Crystal record: Ta4Mo3 (I4/mmm)

The starting structure is a calculated one from the Alexandria database (agm003258747).

How was it computed?
Structure relaxed by PBEsol in our DFT code. Relaxed separately: the machine-learned potential MACE-MPA-0 and r2SCAN (our DFT code).

Computing times, on virtual CPUs of a shared AMD EPYC server
Method | k-points | One run
PBEsol (our DFT code) | 12×12×12 | 65 s on 1 CPU
r2SCAN (our DFT code) | 12×12×12 | 57 s on 1 CPU
MS-PBEl (VASP) | 12×12×12 | not given
HSE06 (our DFT code) | 10×10×10 | 35 s on 16 CPUs
MACE-MPA-0 | n/a | under 1 s on 1 CPU
One run is the wall time to compute the 7-atom cell from scratch, at fixed geometry with those k-points, plus any analysis of its bands, orbitals and charges, which differs between methods.

The density of states is a broadened average over interpolated bands, and can be 20% or more from the value at the Fermi level itself.

Where are the atoms?
{"space_group": "I4/mmm (No. 139)", "abc_angstrom": [3.204, 3.204, 22.468], "angles": [90, 90, 90], "sites": [["Mo", "2a", 0, 0, 0], ["Mo", "4e", 0, 0, 0.1424], ["Ta", "4e", 0, 0, 0.2887], ["Ta", "4e", 0, 0, 0.4293]]}

What is known of its stability?
At 0 K, PBEsol finds no imaginary vibration at the zone centre.

What does the calculation predict?
Property | PBEsol | MACE-MPA-0 | r2SCAN
Formation energy (eV/atom) | −0.171 | −0.178 | −0.175
Volume per atom (Å³) | 16.48 | 17.03 | 16.82
Bulk modulus (GPa) | 239 | 260 | 232
Density of states at E_F (states/eV per atom) | 0.79 | n/a | 0.84
Shear modulus (GPa) | 73 | 75 | 55
Debye temperature from elasticity (K) | 294 | 301 | 258
Highest phonon at Γ (cm⁻¹) | 242 | 224 | 242

It has no band gap in PBEsol, and the states at the Fermi level are mainly Mo d and Ta d. It has none in HSE06 either.